Computed properties of MnFePtPd5 (Pmmm)

MnFePtPd5 was modelled from MnFePtNi5 (Pmmm; itself made from Ni3Fe by substitution) by replacing Ni by Pd.

VASP relaxed the cell in PBEsol, with PBE PAW potentials (Mn_pv, Fe, Pd, Pt), a 500 eV cutoff, Gaussian smearing of 0.1 eV. A copy was also relaxed with the machine-learned potential SevenNet-0.

Computing times, on virtual CPUs of a shared server
Method | k-points | One run
PBEsol (VASP) | 10×7×7 | 2.4 min on 8 CPUs
SevenNet-0 | n/a | under 1 s on 1 CPU
One run is the wall time to compute the 8-atom cell from scratch, at fixed geometry with those k-points, plus any analysis of its bands, orbitals and charges, which differs between methods.

The density of states is a broadened average over interpolated bands, and can be 20% or more from the value at the Fermi level itself. The formation energy's elemental references include antiferromagnetic fcc Mn. Bulk MnFePtPd5 was computed with parallel spins. At its relaxed geometry under PBEsol, one antiparallel start ends about 165 meV per magnetic atom higher, and no other order was tried.

The crystal is orthorhombic (Pmmm). Its primitive cell in fractional coordinates:
a, b, c = 3.85, 5.425, 5.424 Å; α, β, γ = 90°, 90°, 90°
Mn 0 0.5 0.5
Fe 0 0 0
Pd 0 0.5 0
Pd 0.5 0.2482 0.7523
Pd 0.5 0.2482 0.2477
Pd 0.5 0.7518 0.2477
Pd 0.5 0.7518 0.7523
Pt 0 0 0.5

Property | PBEsol | SevenNet-0
Formation energy (eV/atom) | −0.166 | −0.163
Spin moment per atom (μB) | 1.08 | n/a
Volume per atom (Å³) | 14.16 | 14.95
Density of states at E_F (states/eV per atom) | 0.74 | n/a

It has no band gap in PBEsol, and the states at the Fermi level are mainly Pd d. In Quantum ESPRESSO, PBEsol converged to another spin state.

At 0 K, SevenNet-0 finds a vibration that is very soft or unstable.